Relaxed structures: YbMgGe

Films of YbMgGe with (100) faces were cut to different thicknesses. Each has the bulk's composition, and bare surfaces. The in-plane lattice was held at the bulk's, and all atoms relaxed.

The (100) surface of YbMgGe (Pnma), 3.6 Å film, relaxed in r2SCAN:
6
Lattice="4.3646 0 0 0 8.3951 0 0 0 16.2407" pbc="T T F"
Yb 1.091 6.904 6.788
Mg 1.091 3.654 7.312
Ge 3.273 5.2 7.678
Ge 1.091 1.002 8.563
Mg 3.273 7.852 8.929
Yb 3.273 2.706 9.452

The (100) surface of YbMgGe (Pnma), 3.6 Å film, relaxed in PBEsol:
6
Lattice="4.3327 0 0 0 8.3715 0 0 0 16.2407" pbc="T T F"
Yb 1.083 6.886 6.801
Mg 1.083 3.635 7.302
Ge 3.25 5.192 7.702
Ge 1.083 1.007 8.538
Mg 3.25 7.821 8.939
Yb 3.25 2.7 9.44

The (100) surface of YbMgGe (Pnma), 7.2 Å film, relaxed in r2SCAN:
12
Lattice="4.3646 0 0 0 8.3951 0 0 0 19.8391" pbc="T T F"
Yb 1.091 6.863 6.648
Mg 1.091 3.587 7.358
Ge 3.273 5.228 7.862
Ge 1.091 0.988 8.202
Mg 3.273 7.929 8.878
Yb 3.273 2.667 9.671
Yb 1.091 5.729 10.168
Mg 1.091 0.466 10.961
Ge 3.273 7.407 11.637
Ge 1.091 3.167 11.977
Mg 3.273 4.808 12.481
Yb 3.273 1.532 13.191

The (100) surface of YbMgGe (Pnma), 7.2 Å film, relaxed in PBEsol:
12
Lattice="4.3327 0 0 0 8.3715 0 0 0 19.8391" pbc="T T F"
Yb 1.083 6.842 6.686
Mg 1.083 3.598 7.388
Ge 3.25 5.234 7.918
Ge 1.083 0.994 8.192
Mg 3.25 7.9 8.896
Yb 3.25 2.667 9.669
Yb 1.083 5.705 10.17
Mg 1.083 0.472 10.943
Ge 3.25 7.378 11.647
Ge 1.083 3.138 11.921
Mg 3.25 4.773 12.451
Yb 3.25 1.529 13.153

The (100) surface of YbMgGe (Pnma), 10.8 Å film, relaxed in r2SCAN:
18
Lattice="4.3646 0 0 0 8.3951 0 0 0 23.4375" pbc="T T F"
Yb 1.091 6.861 6.612
Mg 1.091 3.585 7.363
Ge 3.273 5.236 7.817
Ge 1.091 0.971 8.181
Mg 3.273 7.945 8.843
Yb 3.273 2.683 9.661
Yb 1.091 5.729 10.082
Mg 1.091 0.527 10.936
Ge 3.273 7.404 11.658
Ge 1.091 3.206 11.78
Mg 3.273 4.725 12.502
Yb 3.273 1.532 13.356
Yb 1.091 6.881 13.776
Mg 1.091 3.748 14.594
Ge 3.273 5.169 15.257
Ge 1.091 1.039 15.621
Mg 3.273 7.783 16.074
Yb 3.273 2.664 16.826

The (100) surface of YbMgGe (Pnma), 10.8 Å film, relaxed in PBEsol:
18
Lattice="4.3327 0 0 0 8.3715 0 0 0 23.4375" pbc="T T F"
Yb 1.083 6.844 6.677
Mg 1.083 3.597 7.417
Ge 3.25 5.241 7.892
Ge 1.083 0.978 8.204
Mg 3.25 7.912 8.887
Yb 3.25 2.674 9.677
Yb 1.083 5.705 10.109
Mg 1.083 0.516 10.959
Ge 3.25 7.362 11.68
Ge 1.083 3.177 11.757
Mg 3.25 4.702 12.479
Yb 3.25 1.519 13.329
Yb 1.083 6.859 13.76
Mg 1.083 3.726 14.55
Ge 3.25 5.164 15.234
Ge 1.083 1.056 15.545
Mg 3.25 7.782 16.02
Yb 3.25 2.658 16.761

The (100) surface of YbMgGe (Pnma), 14.4 Å film, relaxed in r2SCAN:
24
Lattice="4.3646 0 0 0 8.3951 0 0 0 27.0359" pbc="T T F"
Yb 1.091 6.872 6.581
Mg 1.091 3.594 7.337
Ge 3.273 5.243 7.777
Ge 1.091 0.979 8.169
Mg 3.273 7.952 8.818
Yb 3.273 2.697 9.637
Yb 1.091 5.74 10.05
Mg 1.091 0.532 10.918
Ge 3.273 7.391 11.615
Ge 1.091 3.23 11.747
Mg 3.273 4.714 12.476
Yb 3.273 1.512 13.335
Yb 1.091 6.883 13.701
Mg 1.091 3.681 14.56
Ge 3.273 5.165 15.289
Ge 1.091 1.004 15.421
Mg 3.273 7.863 16.118
Yb 3.273 2.655 16.985
Yb 1.091 5.698 17.398
Mg 1.091 0.443 18.218
Ge 3.273 7.416 18.867
Ge 1.091 3.152 19.259
Mg 3.273 4.801 19.699
Yb 3.273 1.524 20.454

The (100) surface of YbMgGe (Pnma), 14.4 Å film, relaxed in PBEsol:
24
Lattice="4.3327 0 0 0 8.3715 0 0 0 27.0359" pbc="T T F"
Yb 1.083 6.858 6.673
Mg 1.083 3.61 7.415
Ge 3.25 5.253 7.88
Ge 1.083 0.99 8.216
Mg 3.25 7.922 8.888
Yb 3.25 2.693 9.681
Yb 1.083 5.721 10.105
Mg 1.083 0.528 10.968
Ge 3.25 7.357 11.662
Ge 1.083 3.204 11.751
Mg 3.25 4.698 12.479
Yb 3.25 1.512 13.328
Yb 1.083 6.86 13.708
Mg 1.083 3.674 14.557
Ge 3.25 5.167 15.285
Ge 1.083 1.014 15.374
Mg 3.25 7.844 16.068
Yb 3.25 2.651 16.931
Yb 1.083 5.679 17.355
Mg 1.083 0.449 18.148
Ge 3.25 7.381 18.819
Ge 1.083 3.119 19.156
Mg 3.25 4.762 19.62
Yb 3.25 1.514 20.363
